Relaxed structures: Mg2ScTi3S8

In Mg2ScTi3S8, one S atom in 16 (next to 1 Mg and 3 Ti) was replaced by N, As or Se. All runs used one cell of 28 atoms, in which the atoms and the lattice relaxed.

Mg2ScTi3S8 (R-3m), relaxed in r2SCAN+SOC:
{"group": "R-3m", "cell": {"a": 7.232, "c": 18.46}, "sites": [["Mg", "6c", 0, 0, 0.3716], ["S", "6c", 0, 0, 0.2407], ["S", "18h", 0.0193, 0.5097, 0.7562], ["Sc", "3a", 0, 0, 0], ["Ti", "9d", 0, 0.5, 0.5]]}

N substituting for S (next to 1 Mg and 3 Ti) in Mg2ScTi3S8 (R-3m), 1 in 16, relaxed in r2SCAN:
28
Lattice="-7.175 0 0 -3.5875 6.2137 0 3.5875 2.0712 -12.0785" pbc="T T T"
Mg -3.587 6.214 -11.298
S -3.587 4.001 -10.425
S -5.504 7.32 -10.425
S -1.671 7.32 -10.425
S 0 4.142 -10.204
Ti -5.163 2.981 -8.886
Ti -2.012 2.981 -8.886
Ti -7.175 6.466 -8.886
N -3.587 2.071 -7.981
S 0 2.169 -7.635
S -5.466 5.129 -7.635
S -1.709 5.129 -7.635
Mg -3.587 6.214 -6.665
Sc -7.175 4.142 -6.022
Mg -3.587 2.071 -5.857
S -5.41 3.123 -4.49
S -1.765 3.123 -4.49
S -7.175 6.181 -4.49
S -3.587 6.214 -4.305
Ti -7.175 2.169 -3.076
Ti -8.884 5.129 -3.076
Ti -5.466 5.129 -3.076
S -5.459 0.991 -1.646
S -1.716 0.991 -1.646
S -7.175 4.142 -1.629
S -3.587 4.232 -1.646
Mg -3.587 2.071 -0.535
Sc -3.587 6.214 -0.086

N substituting for S (next to 1 Mg and 3 Ti) in Mg2ScTi3S8 (R-3m), 1 in 16, relaxed in PBEsol:
28
Lattice="-7.1037 0 0 -3.5519 6.152 0 3.5519 2.0507 -12.0104" pbc="T T T"
Mg -3.552 6.152 -11.214
S -3.552 3.945 -10.369
S -5.463 7.255 -10.369
S -1.641 7.255 -10.369
S 0 4.101 -10.113
Ti -5.111 2.951 -8.824
Ti -1.992 2.951 -8.824
Ti -7.104 6.402 -8.824
N -3.552 2.051 -7.931
S 0 2.142 -7.607
S -5.407 5.081 -7.607
S -1.697 5.081 -7.607
Mg -3.552 6.152 -6.578
Sc -7.104 4.101 -5.987
Mg -3.552 2.051 -5.843
S -5.348 3.087 -4.469
S -1.756 3.087 -4.469
S -7.104 6.129 -4.469
S -3.552 6.152 -4.236
Ti -7.104 2.187 -3.068
Ti -8.762 5.059 -3.068
Ti -5.446 5.059 -3.068
S -5.398 0.985 -1.665
S -1.706 0.985 -1.665
S -3.552 4.182 -1.665
S -7.104 4.101 -1.599
Mg -3.552 2.051 -0.506
Sc -3.552 6.152 -0.128

N substituting for S (next to 1 Mg and 3 Ti) in Mg2ScTi3S8 (R-3m), 1 in 16, relaxed in r2SCAN+SOC:
28
Lattice="-7.176 0 0 -3.588 6.2146 0 3.588 2.0715 -12.0786" pbc="T T T"
Mg -3.588 6.215 -11.298
S -3.588 4.002 -10.426
S -5.505 7.321 -10.426
S -1.671 7.321 -10.426
S 0 4.143 -10.205
Ti -5.164 2.981 -8.887
Ti -2.012 2.981 -8.887
Ti -7.176 6.467 -8.887
N -3.588 2.072 -7.981
S 0 2.169 -7.635
S -5.467 5.13 -7.635
S -1.709 5.13 -7.635
Mg -3.588 6.215 -6.664
Sc -7.176 4.143 -6.023
Mg -3.588 2.072 -5.857
S -5.411 3.124 -4.49
S -1.765 3.124 -4.49
S -7.176 6.181 -4.49
S -3.588 6.215 -4.304
Ti -7.176 2.169 -3.075
Ti -8.885 5.13 -3.075
Ti -5.467 5.13 -3.075
S -5.46 0.991 -1.646
S -1.716 0.991 -1.646
S -7.176 4.143 -1.629
S -3.588 4.233 -1.646
Mg -3.588 2.072 -0.535
Sc -3.588 6.215 -0.086

As substituting for S (next to 1 Mg and 3 Ti) in Mg2ScTi3S8 (R-3m), 1 in 16, relaxed in r2SCAN:
28
Lattice="-7.2585 0 0 -3.6292 6.286 0 3.6292 2.0953 -12.3458" pbc="T T T"
Mg -3.629 6.286 -11.632
S -3.629 4.062 -10.718
S -5.555 7.398 -10.718
S -1.704 7.398 -10.718
S 0 4.191 -10.629
Ti -5.406 3.121 -9.282
Ti -1.853 3.121 -9.282
Ti -7.258 6.33 -9.282
S 0 2.221 -7.869
S -5.553 5.175 -7.869
S -1.706 5.175 -7.869
As -3.629 2.095 -7.803
Mg -3.629 6.286 -6.9
Sc 0 4.191 -6.221
Mg -3.629 2.095 -5.279
S -5.583 3.223 -4.5
S -1.676 3.223 -4.5
S -7.258 6.126 -4.5
S -3.629 6.286 -4.453
Ti -7.258 2.101 -3.076
Ti -9.068 5.236 -3.076
Ti -5.448 5.236 -3.076
S -5.543 0.99 -1.664
S -1.715 0.99 -1.664
S -7.258 4.191 -1.703
S -3.629 4.305 -1.664
Mg -3.629 2.095 -0.692
Sc -3.629 6.286 -0.031

As substituting for S (next to 1 Mg and 3 Ti) in Mg2ScTi3S8 (R-3m), 1 in 16, relaxed in PBEsol:
28
Lattice="-7.1801 0 0 -3.59 6.2181 0 3.59 2.0727 -12.302" pbc="T T T"
Mg -3.59 6.218 -11.62
S -3.59 4.019 -10.676
S -5.495 7.318 -10.676
S -1.685 7.318 -10.676
S 0 4.145 -10.574
Ti -5.346 3.086 -9.253
Ti -1.834 3.086 -9.253
Ti -7.18 6.263 -9.253
S 0 2.198 -7.854
S -5.494 5.119 -7.854
S -1.686 5.119 -7.854
As -3.59 2.073 -7.764
Mg -3.59 6.218 -6.866
Sc 0 4.145 -6.207
Mg -3.59 2.073 -5.248
S -5.533 3.194 -4.478
S -1.648 3.194 -4.478
S -7.18 6.048 -4.478
S -3.59 6.218 -4.434
Ti 0 2.062 -3.061
Ti -5.375 5.187 -3.061
Ti -1.805 5.187 -3.061
S -5.481 0.981 -1.661
S -1.699 0.981 -1.661
S -7.18 4.145 -1.717
S -3.59 4.257 -1.661
Mg -3.59 2.073 -0.663
Sc -3.59 6.218 -0.03

As substituting for S (next to 1 Mg and 3 Ti) in Mg2ScTi3S8 (R-3m), 1 in 16, relaxed in r2SCAN+SOC:
28
Lattice="-7.2611 0 0 -3.6306 6.2883 0 3.6306 2.0961 -12.3422" pbc="T T T"
Mg -3.631 6.288 -11.629
S -3.631 4.064 -10.715
S -5.557 7.4 -10.715
S -1.704 7.4 -10.715
S 0 4.192 -10.625
Ti -5.407 3.122 -9.279
Ti -1.854 3.122 -9.279
Ti -7.261 6.333 -9.279
S 0 2.223 -7.867
S -5.555 5.177 -7.867
S -1.706 5.177 -7.867
As -3.631 2.096 -7.8
Mg -3.631 6.288 -6.901
Sc 0 4.192 -6.218
Mg -3.631 2.096 -5.275
S -5.585 3.224 -4.498
S -1.676 3.224 -4.498
S -7.261 6.128 -4.498
S -3.631 6.288 -4.453
Ti -7.261 2.099 -3.075
Ti -9.074 5.239 -3.075
Ti -5.448 5.239 -3.075
S -5.545 0.991 -1.663
S -1.716 0.991 -1.663
S -7.261 4.192 -1.704
S -3.631 4.307 -1.663
Mg -3.631 2.096 -0.692
Sc -3.631 6.288 -0.031

Se substituting for S (next to 1 Mg and 3 Ti) in Mg2ScTi3S8 (R-3m), 1 in 16, relaxed in r2SCAN:
28
Lattice="-7.26 0 0 -3.63 6.2873 0 3.63 2.0958 -12.3386" pbc="T T T"
Sc -3.63 2.096 -12.277
Mg -3.63 6.287 -11.628
S -3.63 4.073 -10.667
S 0 4.192 -10.731
S -5.548 7.395 -10.667
S -1.712 7.395 -10.667
Ti -1.703 3.208 -9.275
Ti 1.703 3.208 -9.275
Ti 0 6.158 -9.275
Se -3.63 2.096 -7.874
S 0 2.224 -7.824
S -5.556 5.175 -7.824
S -1.704 5.175 -7.824
Mg -3.63 6.287 -6.898
Sc -7.26 4.192 -6.157
Mg -3.63 2.096 -5.365
S -5.563 3.212 -4.495
S -1.697 3.212 -4.495
S -7.26 6.151 -4.495
S -3.63 6.287 -4.471
Ti 0 2.071 -3.077
Ti -5.424 5.252 -3.077
Ti -1.836 5.252 -3.077
S -5.568 0.977 -1.653
S -1.692 0.977 -1.653
S -7.26 4.192 -1.725
S -3.63 4.334 -1.653
Mg -3.63 2.096 -0.809

Se substituting for S (next to 1 Mg and 3 Ti) in Mg2ScTi3S8 (R-3m), 1 in 16, relaxed in PBEsol:
28
Lattice="-7.1856 0 0 -3.5928 6.2229 0 3.5928 2.0743 -12.2834" pbc="T T T"
Sc -3.593 2.074 -12.192
Mg -3.593 6.223 -11.595
S 0 4.149 -10.705
S -3.593 4.033 -10.595
S -5.489 7.318 -10.595
S -1.696 7.318 -10.595
Ti -1.659 3.191 -9.237
Ti 1.659 3.191 -9.237
Ti 0 6.064 -9.237
Se -3.593 2.074 -7.876
S 0 2.205 -7.786
S -5.502 5.12 -7.786
S -1.683 5.12 -7.786
Mg -3.593 6.223 -6.857
Sc -7.186 4.149 -6.123
Mg -3.593 2.074 -5.382
S -5.504 3.178 -4.465
S -1.681 3.178 -4.465
S -7.186 6.09 -4.465
S -3.593 6.223 -4.448
Ti 0 2.041 -3.065
Ti -5.36 5.203 -3.065
Ti -1.826 5.203 -3.065
S -7.186 4.149 -1.736
S -5.524 0.959 -1.643
S -1.661 0.959 -1.643
S -3.593 4.304 -1.643
Mg -3.593 2.074 -0.824

Se substituting for S (next to 1 Mg and 3 Ti) in Mg2ScTi3S8 (R-3m), 1 in 16, relaxed in r2SCAN+SOC:
28
Lattice="-7.2626 0 0 -3.6313 6.2896 0 3.6313 2.0965 -12.3337" pbc="T T T"
Sc -3.631 2.097 -12.271
Mg -3.631 6.29 -11.623
S -3.631 4.074 -10.662
S 0 4.193 -10.728
S -5.55 7.397 -10.662
S -1.713 7.397 -10.662
Ti -1.703 3.21 -9.273
Ti 1.703 3.21 -9.273
Ti 0 6.159 -9.273
Se -3.631 2.097 -7.872
S 0 2.226 -7.82
S -5.559 5.177 -7.82
S -1.704 5.177 -7.82
Mg -3.631 6.29 -6.899
Sc -7.263 4.193 -6.153
Mg -3.631 2.097 -5.364
S -5.565 3.213 -4.492
S -1.698 3.213 -4.492
S -7.263 6.154 -4.492
S -3.631 6.29 -4.471
Ti 0 2.07 -3.076
Ti -5.424 5.254 -3.076
Ti -1.838 5.254 -3.076
S -5.571 0.977 -1.651
S -1.692 0.977 -1.651
S -7.263 4.193 -1.725
S -3.631 4.336 -1.651
Mg -3.631 2.097 -0.811
